Relaxed structures: GaAl3O6

In GaAl3O6, every Ga atom was replaced by Sc, In or Bi. Each began in the structure of GaAl3O6, and the atoms and the lattice relaxed within its symmetry.

GaAl3O6 (Cm), relaxed in PBEsol (VASP):
{"group": "Cm", "cell": {"a": 11.816, "b": 3.057, "c": 5.294, "beta": 98.6}, "sites": [["Al", "2a", 0.2105, 0, 0.4015], ["Al", "2a", 0.2117, 0.5, 0.9053], ["Al", "2a", 0.4605, 0, 0.1521], ["Ga", "2a", 0.4611, 0.5, 0.6558], ["O", "2a", 0.1269, 0.5, 0.2062], ["O", "2a", 0.1306, 0, 0.7124], ["O", "2a", 0.2866, 0.5, 0.5949], ["O", "2a", 0.2898, 0, 0.0967], ["O", "2a", 0.4563, 0.5, 0.9954], ["O", "2a", 0.457, 0, 0.4767]]}

ScAl3O6 (Cm), relaxed in PBEsol (VASP):
{"group": "Cm", "cell": {"a": 12.002, "b": 3.091, "c": 5.492, "beta": 99.21}, "sites": [["Al", "2a", 0.2094, 0, 0.3975], ["Al", "2a", 0.2127, 0.5, 0.9077], ["Al", "2a", 0.4606, 0, 0.1522], ["O", "2a", 0.1267, 0.5, 0.2041], ["O", "2a", 0.1356, 0, 0.7225], ["O", "2a", 0.2817, 0.5, 0.587], ["O", "2a", 0.2893, 0, 0.0993], ["O", "2a", 0.4541, 0.5, 0.0068], ["O", "2a", 0.4603, 0, 0.4624], ["Sc", "2a", 0.4605, 0.5, 0.6575]]}

InAl3O6 (Cm), relaxed in PBEsol (VASP):
{"group": "Cm", "cell": {"a": 12.938, "b": 2.995, "c": 5.59, "beta": 99.43}, "sites": [["Al", "2a", 0.2148, 0.5, 0.8846], ["Al", "2a", 0.2168, 0, 0.3911], ["Al", "2a", 0.4963, 0, 0.1743], ["In", "2a", 0.4609, 0.5, 0.6582], ["O", "2a", 0.1289, 0, 0.71], ["O", "2a", 0.1319, 0.5, 0.2583], ["O", "2a", 0.2643, 0, 0.0784], ["O", "2a", 0.2835, 0.5, 0.6018], ["O", "2a", 0.4326, 0, 0.4201], ["O", "2a", 0.4611, 0.5, 0.0203]]}

BiAl3O6 (Cm), unstable to distortion according to a learned potential, relaxed in PBEsol (VASP):
{"group": "Cm", "cell": {"a": 11.685, "b": 2.936, "c": 6.96, "beta": 106.52}, "sites": [["Al", "2a", 0.0499, 0.5, 0.8531], ["Al", "2a", 0.2722, 0, 0.017], ["Al", "2a", 0.2943, 0.5, 0.6615], ["Bi", "2a", 0.032, 0, 0.3527], ["O", "2a", 0.0968, 0, 0.0081], ["O", "2a", 0.2065, 0.5, 0.8346], ["O", "2a", 0.232, 0, 0.5066], ["O", "2a", 0.3377, 0.5, 0.1744], ["O", "2a", 0.3891, 0, 0.83], ["O", "2a", 0.4985, 0, 0.5651]]}

ScAl3O6 (Cm), held on the lattice of GaAl3O6, relaxed in PBEsol (VASP):
{"group": "Cm", "cell": {"a": 11.816, "b": 3.057, "c": 5.294, "beta": 98.6}, "sites": [["Al", "2a", 0.2086, 0, 0.3977], ["Al", "2a", 0.213, 0.5, 0.9056], ["Al", "2a", 0.4606, 0, 0.1523], ["O", "2a", 0.1261, 0.5, 0.1995], ["O", "2a", 0.1356, 0, 0.7165], ["O", "2a", 0.2823, 0.5, 0.5871], ["O", "2a", 0.2899, 0, 0.0986], ["O", "2a", 0.4537, 0.5, 0.013], ["O", "2a", 0.4607, 0, 0.4669], ["Sc", "2a", 0.4604, 0.5, 0.6598]]}
